Relaxed structures: Sr2RuAlO6

Biaxial strain was applied to Sr2RuAlO6 in the (001) plane. Positive strain is tensile. The atoms and the rest of the lattice relaxed, so that the only stress is the imposed one.

Sr2RuAlO6 (Fm-3m), spin-polarized, not the ground state, relaxed in PBEsol (Quantum ESPRESSO):
{"group": "Fm-3m", "cell": {"a": 7.672}, "sites": [["Al", "4a", 0, 0, 0], ["O", "24e", 0, 0, 0.2471], ["Ru", "4b", 0, 0, 0.5], ["Sr", "8c", 0.25, 0.25, 0.25]]}

Sr2RuAlO6 (Fm-3m), spin-polarized, not the ground state, relaxed in BEEF-vdW (VASP):
{"group": "Fm-3m", "cell": {"a": 7.799}, "sites": [["Al", "4a", 0, 0, 0], ["O", "24e", 0, 0, 0.2467], ["Ru", "4b", 0, 0, 0.5], ["Sr", "8c", 0.25, 0.25, 0.25]]}

Sr2RuAlO6 (Fm-3m), -1% biaxial strain in the (001) plane, spin-polarized, not the ground state, relaxed in HSE06 (VASP):
{"group": "I4/mmm", "cell": {"a": 5.381, "c": 7.749}, "sites": [["Al", "2a", 0, 0, 0], ["O", "4e", 0, 0, 0.2494], ["O", "8h", 0.2473, 0.2473, 0], ["Ru", "2b", 0, 0, 0.5], ["Sr", "4d", 0, 0.5, 0.25]]}

Sr2RuAlO6 (Fm-3m), -1% biaxial strain in the (001) plane, spin-polarized, not the ground state, relaxed in PBEsol (Quantum ESPRESSO):
{"group": "I4/mmm", "cell": {"a": 5.371, "c": 7.731}, "sites": [["Al", "2a", 0, 0, 0], ["O", "4e", 0, 0, 0.2479], ["O", "8h", 0.2463, 0.2463, 0], ["Ru", "2b", 0, 0, 0.5], ["Sr", "4d", 0, 0.5, 0.25]]}

Sr2RuAlO6 (Fm-3m), -1% biaxial strain in the (001) plane, spin-polarized, not the ground state, relaxed in r2SCAN (VASP):
{"group": "I4/mmm", "cell": {"a": 5.395, "c": 7.766}, "sites": [["Al", "2a", 0, 0, 0], ["O", "4e", 0, 0, 0.2479], ["O", "8h", 0.2462, 0.2462, 0], ["Ru", "2b", 0, 0, 0.5], ["Sr", "4d", 0, 0.5, 0.25]]}

Sr2RuAlO6 (Fm-3m), -1% biaxial strain in the (001) plane, spin-polarized, not the ground state, relaxed in BEEF-vdW (VASP):
{"group": "I4/mmm", "cell": {"a": 5.459, "c": 7.863}, "sites": [["Al", "2a", 0, 0, 0], ["O", "4e", 0, 0, 0.2477], ["O", "8h", 0.246, 0.246, 0], ["Ru", "2b", 0, 0, 0.5], ["Sr", "4d", 0, 0.5, 0.25]]}

Sr2RuAlO6 (Fm-3m), +1% biaxial strain in the (001) plane, spin-polarized, not the ground state, relaxed in HSE06 (VASP):
{"group": "I4/mmm", "cell": {"a": 5.489, "c": 7.629}, "sites": [["Al", "2a", 0, 0, 0], ["O", "4e", 0, 0, 0.2471], ["O", "8h", 0.2492, 0.2492, 0], ["Ru", "2b", 0, 0, 0.5], ["Sr", "4d", 0, 0.5, 0.25]]}

Sr2RuAlO6 (Fm-3m), +1% biaxial strain in the (001) plane, spin-polarized, not the ground state, relaxed in PBEsol (Quantum ESPRESSO):
{"group": "I4/mmm", "cell": {"a": 5.48, "c": 7.618}, "sites": [["Al", "2a", 0, 0, 0], ["O", "4e", 0, 0, 0.2463], ["O", "8h", 0.2478, 0.2478, 0], ["Ru", "2b", 0, 0, 0.5], ["Sr", "4d", 0, 0.5, 0.25]]}

Sr2RuAlO6 (Fm-3m), +1% biaxial strain in the (001) plane, spin-polarized, not the ground state, relaxed in r2SCAN (VASP):
{"group": "I4/mmm", "cell": {"a": 5.504, "c": 7.652}, "sites": [["Al", "2a", 0, 0, 0], ["O", "4e", 0, 0, 0.246], ["O", "8h", 0.2478, 0.2478, 0], ["Ru", "2b", 0, 0, 0.5], ["Sr", "4d", 0, 0.5, 0.25]]}

Sr2RuAlO6 (Fm-3m), +1% biaxial strain in the (001) plane, spin-polarized, not the ground state, relaxed in BEEF-vdW (VASP):
{"group": "I4/mmm", "cell": {"a": 5.57, "c": 7.739}, "sites": [["Al", "2a", 0, 0, 0], ["O", "4e", 0, 0, 0.2457], ["O", "8h", 0.2475, 0.2475, 0], ["Ru", "2b", 0, 0, 0.5], ["Sr", "4d", 0, 0.5, 0.25]]}

Sr2RuAlO6 (Fm-3m), +2% biaxial strain in the (001) plane, spin-polarized, not the ground state, relaxed in HSE06 (VASP):
{"group": "I4/mmm", "cell": {"a": 5.544, "c": 7.575}, "sites": [["Al", "2a", 0, 0, 0], ["O", "4e", 0, 0, 0.2461], ["O", "8h", 0.2498, 0.2498, 0.5], ["Ru", "2b", 0, 0, 0.5], ["Sr", "4d", 0, 0.5, 0.25]]}

Sr2RuAlO6 (Fm-3m), +2% biaxial strain in the (001) plane, spin-polarized, not the ground state, relaxed in PBEsol (Quantum ESPRESSO):
{"group": "I4/mmm", "cell": {"a": 5.534, "c": 7.569}, "sites": [["Al", "2a", 0, 0, 0], ["O", "4e", 0, 0, 0.2456], ["O", "8h", 0.2487, 0.2487, 0], ["Ru", "2b", 0, 0, 0.5], ["Sr", "4d", 0, 0.5, 0.25]]}

Sr2RuAlO6 (Fm-3m), +2% biaxial strain in the (001) plane, spin-polarized, not the ground state, relaxed in r2SCAN (VASP):
{"group": "I4/mmm", "cell": {"a": 5.559, "c": 7.6}, "sites": [["Al", "2a", 0, 0, 0], ["O", "4e", 0, 0, 0.2451], ["O", "8h", 0.2487, 0.2487, 0], ["Ru", "2b", 0, 0, 0.5], ["Sr", "4d", 0, 0.5, 0.25]]}

Sr2RuAlO6 (Fm-3m), +2% biaxial strain in the (001) plane, spin-polarized, not the ground state, relaxed in BEEF-vdW (VASP):
{"group": "I4/mmm", "cell": {"a": 5.625, "c": 7.685}, "sites": [["Al", "2a", 0, 0, 0], ["O", "4e", 0, 0, 0.2448], ["O", "8h", 0.2483, 0.2483, 0], ["Ru", "2b", 0, 0, 0.5], ["Sr", "4d", 0, 0.5, 0.25]]}

Sr2RuAlO6 (Fm-3m), +2% biaxial strain in the (001) plane, other dimensions held, spin-polarized, not the ground state, relaxed in HSE06 (VASP):
{"group": "I4/mmm", "cell": {"a": 5.544, "c": 7.686}, "sites": [["Al", "2a", 0, 0, 0], ["O", "4e", 0, 0, 0.2474], ["O", "8h", 0.2499, 0.2499, 0], ["Ru", "2b", 0, 0, 0.5], ["Sr", "4d", 0, 0.5, 0.25]]}

Sr2RuAlO6 (Fm-3m), +2% biaxial strain in the (001) plane, other dimensions held, spin-polarized, not the ground state, relaxed in PBEsol (Quantum ESPRESSO):
{"group": "I4/mmm", "cell": {"a": 5.534, "c": 7.672}, "sites": [["Al", "2a", 0, 0, 0], ["O", "4e", 0, 0, 0.2465], ["O", "8h", 0.2485, 0.2485, 0], ["Ru", "2b", 0, 0, 0.5], ["Sr", "4d", 0, 0.5, 0.25]]}

Sr2RuAlO6 (Fm-3m), +2% biaxial strain in the (001) plane, other dimensions held, spin-polarized, not the ground state, relaxed in r2SCAN (VASP):
{"group": "I4/mmm", "cell": {"a": 5.559, "c": 7.707}, "sites": [["Al", "2a", 0, 0, 0], ["O", "4e", 0, 0, 0.2461], ["O", "8h", 0.2484, 0.2484, 0], ["Ru", "2b", 0, 0, 0.5], ["Sr", "4d", 0, 0.5, 0.25]]}

Sr2RuAlO6 (Fm-3m), +2% biaxial strain in the (001) plane, other dimensions held, spin-polarized, not the ground state, relaxed in BEEF-vdW (VASP):
{"group": "I4/mmm", "cell": {"a": 5.625, "c": 7.799}, "sites": [["Al", "2a", 0, 0, 0], ["O", "4e", 0, 0, 0.2458], ["O", "8h", 0.2481, 0.2481, 0], ["Ru", "2b", 0, 0, 0.5], ["Sr", "4d", 0, 0.5, 0.25]]}
